Computed properties of AlSbSiSe (P3m1)

AlSbSiSe was derived from AlAsSiSe (P3m1) by replacing As by Sb.

Method
VASP relaxed the cell in r2SCAN+D3(BJ), with PBE PAW potentials (Al, Si, Se, Sb), a 450 eV cutoff, Gaussian smearing of 0.02 eV. That geometry also served for the hybrid HSE06+D3(BJ) (VASP).

Computing times, on virtual CPUs of a shared Intel Xeon server
Method | k-points | One run
r2SCAN+D3(BJ) (VASP) | 9×9×4 | 58 s on 1 CPU
r2SCAN+D4 (VASP) | 9×9×4 | 78 s on 1 CPU
SCAN+rVV10 (VASP) | 9×9×4 | 62 s on 1 CPU
HSE06+D3(BJ) (VASP) | 5×5×2 | 91 s on 1 CPU
RS-DDH (VASP) | 5×5×2 | 94 s on 1 CPU
RPA@r2SCAN (VASP) | n/a | 35 min on 8 CPUs
One run is the wall time to compute the 4-atom cell from scratch, at fixed geometry with those k-points, plus any analysis of its bands, orbitals and charges, which differs between methods. One run of RS-DDH (VASP) leaves out the run for its permittivity. The RPA's time for a cell covers about twenty starts of its program, on the primitive cell and several k-meshes, which count as one run.

Spin-orbit coupling is left out of the gap, though the crystal holds Sb. A mobility here is the drift mobility that phonons alone allow, with no impurities, defects or alloy disorder; a Hall mobility can be 0.6 to 2 times that. It is from the Boltzmann equation at the r2SCAN+D3(BJ) geometry, with bands fitted to a separate HSE06 run and spin–orbit coupling added. The phonons and couplings are PBEsol's, as the program for them takes no meta-GGA. The phonons are adjusted to match the speeds of sound and zone-centre vibrations of r2SCAN+D3(BJ) (VASP), and PBEsol's permittivity is lowered by a rule tuned to measured ones. In tests with r2SCAN the mobility was 0.7 to 1.2 times the highest measured one for the purest crystals (Si, Ge, GaAs and InP). Across 33 crystals this ratio was typically 1.3, as it was with PBEsol, and between 0.8 and 5 in four cases out of five. A change of under about 10% can be numerical. For electrons, two kinds of valley lie so close in energy that HSE06's usual error could change the mobility greatly.

Structure
Trigonal, P3m1 (No. 156), with a = 3.894 Å, c = 8.217 Å
Al 1a (0, 0, 0.982)
Si 1a (0, 0, 0.275)
Sb 1b (1/3, 2/3, 0.427)
Se 1c (2/3, 1/3, 0.856)

Properties
Band gap (eV): r2SCAN+D3(BJ) gives 1.22, HSE06+D3(BJ) gives 1.55
Formation energy (eV/atom): r2SCAN+D3(BJ) gives −0.335
Volume per atom (Å³): r2SCAN+D3(BJ) gives 26.97
Electron mobility at 300 K (mean over directions), in cm²/(V s): r2SCAN+D3(BJ) gives 95.6

In r2SCAN+D3(BJ) the valence edge is mainly Se p and Sb p. In VASP, rev-vdW-DF2 gives a band gap of 0.79 eV (while in Quantum ESPRESSO it gives 0.92 eV). PBEsol+D3(BJ) in the program GPAW disagrees on the band gap, giving 0.19 eV.

Stability
At 0 K, r2SCAN+D3(BJ) finds no imaginary vibration at the zone centre. The RPA's numerical error is about 5 meV per atom in a crystal with a clear gap and 15 in one without, or at times three times that, so it doesn't resolve smaller differences. In RPA@r2SCAN (VASP), at the r2SCAN+D3(BJ) geometry, this crystal's formation energy from the elements is −0.396 eV/atom.